Computed properties of Ta4Pt (C2/m)

Ta4Pt was modelled from Nb4Pd (C2/m) by replacing Pd by Pt, then replacing Nb by Ta.

Structure relaxed by r2SCAN in our DFT code. Also run on that structure: RPA@r2SCAN (VASP). Relaxed separately: the hybrid HSE06 (our DFT code) and PBEsol (our DFT code).

Computing times, on virtual CPUs of a shared AMD EPYC server
Method | k-points | One run
r2SCAN (our DFT code) | 9×9×14 | 2.2 min on 1 CPU
PBEsol (our DFT code) | 9×9×14 | 90 s on 1 CPU
r2SCAN+SOC (our DFT code) | 9×9×14 | 2.4 min on 4 CPUs
HSE06 (our DFT code) | 7×7×11 | 2.1 min on 6 CPUs
RPA@r2SCAN (VASP) | n/a | not given
One run is the wall time to compute the 5-atom cell from scratch, at fixed geometry with those k-points, plus any analysis of its bands, orbitals and charges, which differs between methods. The RPA's time for a cell covers about twenty starts of its program, on the primitive cell and several k-meshes, which count as one run.

The RPA's numerical error is about 5 meV per atom in a crystal with a clear gap and 15 in one without, or at times three times that, so it doesn't resolve smaller differences. HSE06 tends to make a metal's bands too wide and its moments too large, so a GGA is often nearer to measurement. The density of states is a broadened average over interpolated bands, and can be 20% or more from the value at the Fermi level itself.

Property | r2SCAN | HSE06 | PBEsol | RPA@r2SCAN
Formation energy (eV/atom) | −0.219 | −0.257 | −0.208 | −0.210
Volume per atom (Å³) | 17.27 | 17.27 | 16.95 | n/a
Bulk modulus (GPa) | n/a | 223 | 227 | n/a
Density of states within 0.4 eV of E_F (states/eV per atom) | 0.80 | 0.63 | 0.84 | n/a
Shear modulus (GPa) | n/a | 81 | 78 | n/a
Debye temperature from elasticity (K) | n/a | 277 | 271 | n/a

It has no band gap in r2SCAN, and the states at the Fermi level are mainly Ta d. It has none in HSE06 either.

At 0 K, r2SCAN finds no imaginary vibration at the zone centre.

The crystal is monoclinic (C2/m). Its primitive cell in POSCAR format:
Ta4Pt
1.0
6.6463 -2.3449 -0.0099
6.6463 2.3449 -0.0099
-0.3396 0 2.7702
Ta Pt
4 1
Direct
0.2031 0.2031 0.8112
0.7969 0.7969 0.1888
0.4013 0.4013 0.5871
0.5987 0.5987 0.4129
0 0 0